Relaxed structures: SiO2

In SiO2, a fraction x of the Si atoms was replaced by Sn. Every composition used one cell of 18 atoms with 6 of these sites, and the atoms and the lattice relaxed.

SnSi2O6 (Ima2), relaxed in r2SCAN (our DFT code):
{"group": "Ima2", "cell": {"a": 9.378, "b": 4.991, "c": 11.356}, "sites": [["O", "4b", 0.25, 0.1366, 0.9579], ["O", "4b", 0.25, 0.5832, 0.0712], ["O", "8c", 0.0817, 0.7147, 0.8243], ["O", "8c", 0.1092, 0.1674, 0.1607], ["Si", "4a", 0, 0, 0.2426], ["Si", "4b", 0.25, 0.2398, 0.5905], ["Sn", "4b", 0.25, 0.7415, 0.4177]]}

SnSi2O6 (Ima2), relaxed in PBEsol (our DFT code):
{"group": "Ima2", "cell": {"a": 9.418, "b": 5.054, "c": 11.42}, "sites": [["O", "4b", 0.25, 0.072, 0.0693], ["O", "4b", 0.25, 0.6243, 0.9585], ["O", "8c", 0.081, 0.2152, 0.8244], ["O", "8c", 0.1092, 0.6652, 0.1613], ["Si", "4a", 0, 0, 0.7432], ["Si", "4b", 0.25, 0.7482, 0.5898], ["Sn", "4b", 0.25, 0.2495, 0.4176]]}

Sn5SiO12 (Cm), unstable to distortion according to a learned potential, relaxed in r2SCAN (our DFT code):
{"group": "Cm", "cell": {"a": 13.568, "b": 10.865, "c": 4.065, "beta": 106.65}, "sites": [["O", "2a", 0.1863, 0.5, 0.9373], ["O", "2a", 0.2186, 0, 0.4932], ["O", "2a", 0.3089, 0.5, 0.5545], ["O", "2a", 0.3249, 0, 0.1118], ["O", "4b", 0.0797, 0.3453, 0.3581], ["O", "4b", 0.0829, 0.1414, 0.8142], ["O", "4b", 0.4075, 0.3395, 0.1732], ["O", "4b", 0.4078, 0.1263, 0.6612], ["Si", "2a", 0.3475, 0, 0.5341], ["Sn", "2a", 0.1517, 0.5, 0.4045], ["Sn", "2a", 0.1724, 0, 0.9373], ["Sn", "2a", 0.3438, 0.5, 0.0882], ["Sn", "4b", 0.4951, 0.2443, 0.9629]]}

Sn5SiO12 (Cm), unstable to distortion according to a learned potential, relaxed in PBEsol (our DFT code):
{"group": "Cm", "cell": {"a": 13.607, "b": 10.869, "c": 4.057, "beta": 106.53}, "sites": [["O", "2a", 0.1871, 0.5, 0.9347], ["O", "2a", 0.2179, 0, 0.4952], ["O", "2a", 0.3084, 0.5, 0.551], ["O", "2a", 0.3243, 0, 0.1114], ["O", "4b", 0.0803, 0.3441, 0.3639], ["O", "4b", 0.0821, 0.1418, 0.8041], ["O", "4b", 0.4078, 0.3389, 0.1784], ["O", "4b", 0.408, 0.1274, 0.6589], ["Si", "2a", 0.3473, 0, 0.5402], ["Sn", "2a", 0.1514, 0.5, 0.4001], ["Sn", "2a", 0.1715, 0, 0.9422], ["Sn", "2a", 0.3446, 0.5, 0.0851], ["Sn", "4b", 0.4957, 0.2447, 0.9647]]}

SnO2 (Ibam), unstable to distortion according to a learned potential, relaxed in vdW-DF3-opt2 (Quantum ESPRESSO):
{"group": "Ibam", "cell": {"a": 4.058, "b": 13.761, "c": 11.189}, "sites": [["O", "8j", 0.2312, 0.3067, 0.5], ["O", "16k", 0.22, 0.4163, 0.1498], ["Sn", "4a", 0, 0, 0.25], ["Sn", "8j", 0.2289, 0.1557, 0.5]]}

SnO2 (Ibam), unstable to distortion according to a learned potential, relaxed in r2SCAN+D3(BJ)-ATM (our DFT code):
{"group": "Ibam", "cell": {"a": 4.003, "b": 13.676, "c": 11.122}, "sites": [["O", "8j", 0.2357, 0.3068, 0.5], ["O", "16k", 0.2289, 0.4163, 0.1484], ["Sn", "4a", 0, 0, 0.25], ["Sn", "8j", 0.2346, 0.1562, 0.5]]}
